Relaxed structures: Cd3SnSe4

One point defect at a time was put into Cd3SnSe4: Se-on-Cd antisite (site 1 of 2); Sn-on-Cd antisite (site 2 of 2). The perfect cell has 32 atoms. Its lattice was held, and the atoms relaxed.

Cd3SnSe4 (P4/mmm), relaxed in r2SCAN (VASP):
{"group": "P4/mmm", "cell": {"a": 4.09, "c": 11.484}, "sites": [["Cd", "1b", 0, 0, 0.5], ["Cd", "2h", 0.5, 0.5, 0.255], ["Se", "1c", 0.5, 0.5, 0], ["Se", "1d", 0.5, 0.5, 0.5], ["Se", "2g", 0, 0, 0.2561], ["Sn", "1a", 0, 0, 0]]}

A neutral Se-on-Cd antisite (site 1 of 2) in Cd3SnSe4 (P4/mmm), 32-atom cell, relaxed in r2SCAN (VASP):
32
Lattice="0 8.1797 0 -8.1797 0 0 4.0898 4.0898 11.484" pbc="T T T"
Se -2.045 2.045 0.008
Sn -0.008 4.097 0.005
Se -6.135 6.135 0.008
Sn -4.082 8.172 0.005
Se -2.045 6.135 0.158
Cd -6.135 2.045 2.711
Cd -2.045 2.045 2.934
Cd -6.135 6.135 2.934
Cd -2.045 6.135 2.861
Se -4.174 4.006 2.981
Se 0.046 4.044 2.979
Se -4.136 8.225 2.979
Se 0.084 8.263 2.981
Se -2.045 6.135 5.532
Cd -0.045 4.135 5.733
Cd -4.045 8.135 5.733
Cd -4.069 4.11 5.751
Se 2.045 6.135 5.761
Cd -0.021 8.159 5.751
Se -2.045 10.224 5.761
Se 2.045 10.224 5.982
Se 2.045 10.224 8.366
Se 0.154 3.936 8.523
Se -3.849 4.331 8.52
Cd -2.045 6.135 8.487
Se -0.241 7.939 8.52
Se -4.244 8.333 8.523
Cd 2.045 6.135 8.573
Cd -2.045 10.224 8.573
Sn -4.079 4.1 11.462
Se -2.045 6.135 11.462
Sn -0.01 8.169 11.462

A neutral Se-on-Cd antisite (site 1 of 2) in Cd3SnSe4 (P4/mmm), 32-atom cell, relaxed in PBEsol (VASP):
32
Lattice="0 8.0943 0 -8.0943 0 0 4.0471 4.0471 11.368" pbc="T T T"
Se -6.071 2.023 0.011
Se -2.024 2.023 0.008
Se -6.071 6.071 0.008
Se -2.024 6.071 0.025
Cd -6.071 2.023 2.772
Cd -2.024 6.071 2.825
Cd -2.024 2.023 2.897
Se -4.096 3.998 2.925
Se 0.021 4.026 2.928
Cd -6.071 6.071 2.897
Se -4.068 8.115 2.928
Se 0.049 8.143 2.925
Se -2.024 6.071 5.534
Cd -4.029 4.065 5.689
Cd -0.033 4.08 5.677
Se 2.024 6.071 5.695
Cd -4.014 8.061 5.677
Cd -0.018 8.076 5.689
Se -2.024 10.118 5.695
Se 2.024 10.118 5.864
Se 2.024 10.118 8.346
Se 0.149 3.898 8.449
Cd -2.024 6.071 8.413
Se -4.196 8.243 8.449
Se -3.837 4.257 8.456
Cd 2.024 6.071 8.487
Se -0.211 7.884 8.456
Cd -2.024 10.118 8.487
Sn 0.001 4.046 11.367
Sn -4.038 4.056 11.351
Sn -0.009 8.085 11.351
Sn 4.046 8.095 11.367

A neutral Sn-on-Cd antisite (site 2 of 2) in Cd3SnSe4 (P4/mmm), 32-atom cell, relaxed in r2SCAN (VASP):
{"group": "I4/mmm", "cell": {"a": 8.18, "c": 22.968}, "sites": [["Cd", "2b", 0, 0, 0.5], ["Cd", "4c", 0, 0.5, 0], ["Cd", "16m", 0.2492, 0.2492, 0.3767], ["Se", "4e", 0, 0, 0.126], ["Se", "4e", 0, 0, 0.3787], ["Se", "8f", 0.25, 0.25, 0.25], ["Se", "8g", 0, 0.5, 0.1216], ["Se", "8h", 0.2464, 0.2464, 0.5], ["Sn", "2a", 0, 0, 0], ["Sn", "4d", 0, 0.5, 0.25], ["Sn", "4e", 0, 0, 0.251]]}

A neutral Sn-on-Cd antisite (site 2 of 2) in Cd3SnSe4 (P4/mmm), 32-atom cell, relaxed in PBEsol (VASP):
{"group": "I4/mmm", "cell": {"a": 8.094, "c": 22.736}, "sites": [["Cd", "2b", 0, 0, 0.5], ["Cd", "4c", 0, 0.5, 0], ["Cd", "16m", 0.2495, 0.2495, 0.3765], ["Se", "4e", 0, 0, 0.1259], ["Se", "4e", 0, 0, 0.3786], ["Se", "8f", 0.25, 0.25, 0.25], ["Se", "8g", 0, 0.5, 0.1219], ["Se", "8h", 0.2466, 0.2466, 0.5], ["Sn", "2a", 0, 0, 0], ["Sn", "4d", 0, 0.5, 0.25], ["Sn", "4e", 0, 0, 0.2514]]}
